Relaxed structures: CdZnO2

The amount of In in CdZnO2 was varied, by putting it in place of one Cd atom in cells of 32 and 16 atoms. In each cell the atoms and the lattice relaxed.

In substituting for Cd in CdZnO2 (Pmn21), 12.5% In, relaxed in PBEsol:
32
Lattice="0 -6.0705 -5.3162 0 6.0616 -5.3061 6.7892 -0.0045 -5.3111" pbc="T T T"
Zn 6.776 2.539 -13.259
Cd 5.121 -0.644 -13.219
Zn 5.076 -2.566 -10.593
Zn 5.108 3.501 -10.588
Cd 6.727 -5.415 -10.541
Cd 3.457 0.651 -10.536
O 1.697 -0.652 -10.379
O 5.11 -0.673 -10.123
O 3.384 -3.388 -9.922
O 3.394 2.725 -9.922
Cd 1.697 -0.636 -8.104
Zn 3.384 -3.51 -7.938
Cd 5.063 -0.639 -7.908
Zn 3.408 2.543 -7.948
O 3.362 -5.443 -7.481
O 0.041 0.645 -7.486
O 3.353 0.645 -7.486
O 1.697 -2.671 -7.263
O 5.087 -2.737 -7.264
O 5.097 3.329 -7.259
O 1.697 3.425 -7.297
Zn 1.697 -2.525 -5.276
Cd 0.039 0.584 -5.275
Cd 3.355 0.584 -5.275
Zn 1.697 3.462 -5.273
O 5.074 -0.668 -4.812
O 0.001 -3.337 -4.616
O 1.697 -0.68 -4.568
O 0.01 2.682 -4.606
Zn 0.011 2.561 -2.622
In 1.697 -0.583 -2.453
O 0.032 0.627 -2.165

In substituting for Cd in CdZnO2 (Pmn21), 25% In, relaxed in PBEsol:
16
Lattice="-3.4059 0.0065 5.2806 3.4059 0.0065 5.2806 3.4059 6.0677 0.0073" pbc="T T T"
Zn -0.022 2.562 2.68
In 1.703 5.484 2.942
O 0.014 0.621 3.106
O 1.703 3.385 3.31
Zn 1.703 3.471 5.325
Zn 5.109 3.544 5.34
Cd 0.113 0.633 5.362
Cd 3.293 0.633 5.362
O 1.703 5.452 5.408
O 0.004 2.725 5.983
O 3.402 2.725 5.983
O 5.109 5.371 6.089
Cd 1.703 5.436 7.734
Zn 0.022 2.569 7.961
O -0.014 0.627 8.387
O 1.703 3.414 8.632
